Relaxed structures: Ti3MoN2

A uniaxial stress strained Ti3MoN2 along [010]. Positive strain is tensile. Indices refer to the conventional cell of the ordered crystal (Imm2). On the tetragonal axes of the simpler crystal in which Ti and Mo aren't told apart, [010] is of the type <100>. The atoms and the rest of the lattice relaxed, so that the only stress is the imposed one.

Ti3MoN2 (Imm2), -1.5% uniaxial strain along [010], relaxed in r2SCAN (VASP):
{"group": "Imm2", "cell": {"a": 4.117, "b": 4.201, "c": 8.586}, "sites": [["Mo", "2a", 0, 0, 0.2371], ["N", "2a", 0, 0, 0.9956], ["N", "2b", 0, 0.5, 0.2523], ["Ti", "2a", 0, 0, 0.7642], ["Ti", "2b", 0, 0.5, 0.0117], ["Ti", "2b", 0, 0.5, 0.4891]]}

Ti3MoN2 (Imm2), -1.5% uniaxial strain along [010], relaxed in PBEsol (VASP):
{"group": "Imm2", "cell": {"a": 4.087, "b": 4.154, "c": 8.546}, "sites": [["Mo", "2a", 0, 0, 0.2358], ["N", "2a", 0, 0, 0.9961], ["N", "2b", 0, 0.5, 0.2522], ["Ti", "2a", 0, 0, 0.7647], ["Ti", "2b", 0, 0.5, 0.0126], ["Ti", "2b", 0, 0.5, 0.4886]]}

Ti3MoN2 (Imm2), -1.5% uniaxial strain along [010], relaxed in LDA (CP2K):
{"group": "Imm2", "cell": {"a": 4.044, "b": 4.141, "c": 8.47}, "sites": [["Mo", "2a", 0, 0, 0.2372], ["N", "2a", 0, 0, 0.9959], ["N", "2b", 0, 0.5, 0.252], ["Ti", "2a", 0, 0, 0.7645], ["Ti", "2b", 0, 0.5, 0.0118], ["Ti", "2b", 0, 0.5, 0.4886]]}

Ti3MoN2 (Imm2), -0.75% uniaxial strain along [010], relaxed in r2SCAN (VASP):
{"group": "Imm2", "cell": {"a": 4.148, "b": 4.183, "c": 8.591}, "sites": [["Mo", "2a", 0, 0, 0.2358], ["N", "2a", 0, 0, 0.995], ["N", "2b", 0, 0.5, 0.2529], ["Ti", "2a", 0, 0, 0.764], ["Ti", "2b", 0, 0.5, 0.0127], ["Ti", "2b", 0, 0.5, 0.4895]]}

Ti3MoN2 (Imm2), -0.75% uniaxial strain along [010], relaxed in PBEsol (VASP):
{"group": "Imm2", "cell": {"a": 4.118, "b": 4.142, "c": 8.541}, "sites": [["Mo", "2a", 0, 0, 0.2351], ["N", "2a", 0, 0, 0.9957], ["N", "2b", 0, 0.5, 0.2526], ["Ti", "2a", 0, 0, 0.7645], ["Ti", "2b", 0, 0.5, 0.0132], ["Ti", "2b", 0, 0.5, 0.489]]}

Ti3MoN2 (Imm2), -0.75% uniaxial strain along [010], relaxed in LDA (CP2K):
{"group": "Imm2", "cell": {"a": 4.075, "b": 4.129, "c": 8.463}, "sites": [["Mo", "2a", 0, 0, 0.2365], ["N", "2a", 0, 0, 0.9955], ["N", "2b", 0, 0.5, 0.2524], ["Ti", "2a", 0, 0, 0.7643], ["Ti", "2b", 0, 0.5, 0.0123], ["Ti", "2b", 0, 0.5, 0.489]]}

Ti3MoN2 (Imm2), +0.75% uniaxial strain along [010], relaxed in r2SCAN (VASP):
{"group": "Imm2", "cell": {"a": 4.148, "b": 4.211, "c": 8.603}, "sites": [["Mo", "2a", 0, 0, 0.7666], ["N", "2a", 0, 0, 0.0063], ["N", "2b", 0, 0.5, 0.246], ["Ti", "2a", 0, 0, 0.2365], ["Ti", "2b", 0, 0.5, 0.0094], ["Ti", "2b", 0, 0.5, 0.4853]]}

Ti3MoN2 (Imm2), +0.75% uniaxial strain along [010], relaxed in PBEsol (VASP):
{"group": "Imm2", "cell": {"a": 4.119, "b": 4.181, "c": 8.532}, "sites": [["Mo", "2a", 0, 0, 0.7662], ["N", "2a", 0, 0, 0.0052], ["N", "2b", 0, 0.5, 0.2466], ["Ti", "2a", 0, 0, 0.2361], ["Ti", "2b", 0, 0.5, 0.0101], ["Ti", "2b", 0, 0.5, 0.4858]]}

Ti3MoN2 (Imm2), +0.75% uniaxial strain along [010], relaxed in LDA (CP2K):
{"group": "Imm2", "cell": {"a": 4.106, "b": 4.136, "c": 8.451}, "sites": [["Mo", "2a", 0, 0, 0.7648], ["N", "2a", 0, 0, 0.0054], ["N", "2b", 0, 0.5, 0.2467], ["Ti", "2a", 0, 0, 0.2363], ["Ti", "2b", 0, 0.5, 0.0101], ["Ti", "2b", 0, 0.5, 0.4867]]}

Ti3MoN2 (Imm2), +1.5% uniaxial strain along [010], relaxed in r2SCAN (VASP):
{"group": "Imm2", "cell": {"a": 4.128, "b": 4.242, "c": 8.608}, "sites": [["Mo", "2a", 0, 0, 0.7676], ["N", "2a", 0, 0, 0.007], ["N", "2b", 0, 0.5, 0.2455], ["Ti", "2a", 0, 0, 0.2369], ["Ti", "2b", 0, 0.5, 0.0085], ["Ti", "2b", 0, 0.5, 0.4844]]}

Ti3MoN2 (Imm2), +1.5% uniaxial strain along [010], relaxed in PBEsol (VASP):
{"group": "Imm2", "cell": {"a": 4.106, "b": 4.212, "c": 8.526}, "sites": [["Mo", "2a", 0, 0, 0.7667], ["N", "2a", 0, 0, 0.0056], ["N", "2b", 0, 0.5, 0.2463], ["Ti", "2a", 0, 0, 0.2365], ["Ti", "2b", 0, 0.5, 0.0095], ["Ti", "2b", 0, 0.5, 0.4854]]}

Ti3MoN2 (Imm2), +1.5% uniaxial strain along [010], relaxed in LDA (CP2K):
{"group": "Imm2", "cell": {"a": 4.094, "b": 4.167, "c": 8.445}, "sites": [["Mo", "2a", 0, 0, 0.7654], ["N", "2a", 0, 0, 0.0058], ["N", "2b", 0, 0.5, 0.2464], ["Ti", "2a", 0, 0, 0.2366], ["Ti", "2b", 0, 0.5, 0.0096], ["Ti", "2b", 0, 0.5, 0.4862]]}

Ti3MoN2 (Imm2), +1.5% uniaxial strain along [010], other dimensions held, relaxed in r2SCAN (VASP):
{"group": "Imm2", "cell": {"a": 4.165, "b": 4.242, "c": 8.6}, "sites": [["Mo", "2a", 0, 0, 0.7669], ["N", "2a", 0, 0, 0.0064], ["N", "2b", 0, 0.5, 0.246], ["Ti", "2a", 0, 0, 0.2363], ["Ti", "2b", 0, 0.5, 0.0095], ["Ti", "2b", 0, 0.5, 0.4849]]}

Ti3MoN2 (Imm2), +1.5% uniaxial strain along [010], other dimensions held, relaxed in PBEsol (VASP):
{"group": "Imm2", "cell": {"a": 4.13, "b": 4.212, "c": 8.537}, "sites": [["Mo", "2a", 0, 0, 0.7667], ["N", "2a", 0, 0, 0.0053], ["N", "2b", 0, 0.5, 0.2466], ["Ti", "2a", 0, 0, 0.236], ["Ti", "2b", 0, 0.5, 0.0101], ["Ti", "2b", 0, 0.5, 0.4854]]}

Ti3MoN2 (Imm2), +1.5% uniaxial strain along [010], other dimensions held, relaxed in LDA (CP2K):
{"group": "Imm2", "cell": {"a": 4.118, "b": 4.167, "c": 8.457}, "sites": [["Mo", "2a", 0, 0, 0.7653], ["N", "2a", 0, 0, 0.0055], ["N", "2b", 0, 0.5, 0.2466], ["Ti", "2a", 0, 0, 0.2361], ["Ti", "2b", 0, 0.5, 0.0102], ["Ti", "2b", 0, 0.5, 0.4862]]}
